Relaxed structures: ZrTiSe4

In a sheet of ZrTiSe4, a fraction x of the Se atoms was replaced by Te. Every composition used one cell of 6 atoms with 4 of these sites, and the atoms and the in-plane lattice relaxed.

A sheet of ZrTiTeSe3, relaxed in PBE:
6
Lattice="3.7129 0 0 0 6.4673 0 0 0 16.2494" pbc="T T F"
Se 0 4.418 6.533
Se 1.856 0.98 6.564
Zr 1.856 3.196 8.039
Ti 0 0.037 8.06
Se 0 2.097 9.643
Te 1.856 5.441 9.91

A sheet of ZrTiTe2Se2, relaxed in PBE:
6
Lattice="3.7204 0 0 0 6.5473 0 0 0 16.3187" pbc="T T F"
Te 0 4.446 6.281
Se 1.86 1.033 6.679
Ti 0 0 8.159
Zr 1.86 3.274 8.159
Se 1.86 5.514 9.639
Te 0 2.101 10.037

A sheet of ZrTiTe3Se, relaxed in PBE:
6
Lattice="3.8027 0 0 0 6.6385 0 0 0 16.3881" pbc="T T F"
Te 0 4.523 6.323
Se 1.901 1.017 6.706
Ti 0 0.044 8.13
Zr 1.901 3.284 8.109
Te 1.901 5.572 9.91
Te 0 2.155 9.987

A sheet of ZrTiTe4, relaxed in PBE:
6
Lattice="3.857 0 0 0 6.7319 0 0 0 16.4574" pbc="T T F"
Te 0 4.567 6.431
Te 1.929 1.057 6.488
Ti 0 0 8.229
Zr 1.929 3.366 8.229
Te 0 2.165 10.026
Te 1.929 5.675 9.969
